Relaxed structures: Zr6GeBi2

Films of Zr6GeBi2 with (10-10) faces were cut to different thicknesses. Each has the bulk's composition, and bare surfaces. Indices refer to the conventional cell of the ordered crystal (P-62m). The in-plane lattice was held at the bulk's, and all atoms relaxed.

Zr6GeBi2 (P-62m), relaxed in PBEsol:
{"group": "P-62m", "cell": {"a": 7.619, "c": 3.943}, "sites": [["Bi", "2d", "1/3", "2/3", 0.5], ["Ge", "1a", 0, 0, 0], ["Zr", "3f", 0, 0.3913, 0], ["Zr", "3g", 0, 0.759, 0.5]]}

The (10-10) surface of Zr6GeBi2 (P-62m), 6.6 Å film, relaxed in r2SCAN:
9
Lattice="3.9953 0 0 0 7.6824 0 0 0 18.1644" pbc="T T F"
Bi 1.998 7.635 6.738
Zr 0 2.283 6.826
Zr 1.998 4.765 7.397
Zr 1.998 2.049 9.082
Ge 0 3.973 9.082
Zr 0 6.865 9.082
Zr 1.998 4.765 10.768
Zr 0 2.283 11.339
Bi 1.998 7.635 11.427

The (10-10) surface of Zr6GeBi2 (P-62m), 6.6 Å film, relaxed in PBEsol:
9
Lattice="3.9428 0 0 0 7.6185 0 0 0 18.1644" pbc="T T F"
Bi 1.971 7.574 6.748
Zr 0 2.282 6.845
Zr 1.971 4.728 7.414
Zr 1.971 2.019 9.082
Ge 0 3.928 9.082
Zr 0 6.787 9.082
Zr 1.971 4.728 10.75
Zr 0 2.282 11.319
Bi 1.971 7.574 11.416

The (10-10) surface of Zr6GeBi2 (P-62m), 13.2 Å film, relaxed in r2SCAN:
18
Lattice="3.9953 0 0 0 7.6824 0 0 0 24.7611" pbc="T T F"
Zr 0 2.299 6.748
Bi 1.998 7.652 6.722
Zr 1.998 4.758 7.396
Ge 0 3.894 9.025
Zr 0 6.848 9.013
Zr 1.998 2.02 9.063
Zr 1.998 4.76 10.651
Bi 1.998 7.678 11.264
Zr 0 2.343 11.659
Zr 0 6.184 13.102
Bi 1.998 3.837 13.497
Zr 1.998 0.919 14.11
Ge 0 0.053 15.736
Zr 0 3.007 15.748
Zr 1.998 5.862 15.698
Zr 1.998 0.917 17.365
Bi 1.998 3.811 18.039
Zr 0 6.14 18.013

The (10-10) surface of Zr6GeBi2 (P-62m), 13.2 Å film, relaxed in PBEsol:
18
Lattice="3.9428 0 0 0 7.6185 0 0 0 24.7611" pbc="T T F"
Bi 1.971 7.594 6.741
Zr 0 2.306 6.798
Zr 1.971 4.723 7.44
Zr 0 6.782 9.036
Zr 1.971 1.99 9.08
Ge 0 3.857 9.066
Zr 1.971 4.722 10.679
Bi 1.971 7.611 11.269
Zr 0 2.318 11.663
Zr 0 6.128 13.098
Bi 1.971 3.802 13.492
Zr 1.971 0.913 14.082
Ge 0 0.047 15.695
Zr 0 2.972 15.725
Zr 1.971 5.799 15.681
Zr 1.971 0.914 17.321
Bi 1.971 3.784 18.02
Zr 0 6.115 17.963

The (10-10) surface of Zr6GeBi2 (P-62m), 19.8 Å film, relaxed in r2SCAN:
27
Lattice="3.9953 0 0 0 7.6824 0 0 0 31.3577" pbc="T T F"
Zr 0 2.292 6.719
Bi 1.998 7.644 6.701
Zr 1.998 4.749 7.359
Zr 1.998 2.016 9.035
Ge 0 3.888 8.987
Zr 0 6.839 8.99
Zr 1.998 4.755 10.614
Bi 1.998 7.672 11.235
Zr 0 2.338 11.634
Zr 0 6.195 13.078
Bi 1.998 3.855 13.461
Zr 1.998 0.931 14.076
Ge 0 0.016 15.679
Zr 0 3.019 15.679
Zr 1.998 5.854 15.679
Zr 1.998 0.931 17.281
Bi 1.998 3.855 17.896
Zr 0 6.195 18.28
Zr 0 2.338 19.724
Bi 1.998 7.672 20.122
Zr 1.998 4.755 20.744
Zr 1.998 2.016 22.323
Ge 0 3.888 22.371
Zr 0 6.839 22.368
Zr 1.998 4.749 23.999
Zr 0 2.292 24.638
Bi 1.998 7.644 24.657

The (10-10) surface of Zr6GeBi2 (P-62m), 19.8 Å film, relaxed in PBEsol:
27
Lattice="3.9428 0 0 0 7.6185 0 0 0 31.3577" pbc="T T F"
Bi 1.971 7.587 6.749
Zr 0 2.296 6.797
Zr 1.971 4.715 7.433
Zr 0 6.776 9.041
Zr 1.971 1.987 9.081
Ge 0 3.851 9.057
Zr 1.971 4.721 10.667
Bi 1.971 7.609 11.269
Zr 0 2.317 11.665
Zr 0 6.141 13.099
Bi 1.971 3.818 13.48
Zr 1.971 0.922 14.082
Ge 0 0.015 15.679
Zr 0 2.991 15.679
Zr 1.971 5.795 15.679
Zr 1.971 0.922 17.276
Bi 1.971 3.818 17.878
Zr 0 6.141 18.259
Zr 0 2.317 19.693
Bi 1.971 7.609 20.089
Zr 1.971 4.721 20.691
Zr 1.971 1.987 22.277
Ge 0 3.851 22.3
Zr 0 6.776 22.317
Zr 1.971 4.715 23.925
Zr 0 2.296 24.56
Bi 1.971 7.587 24.608
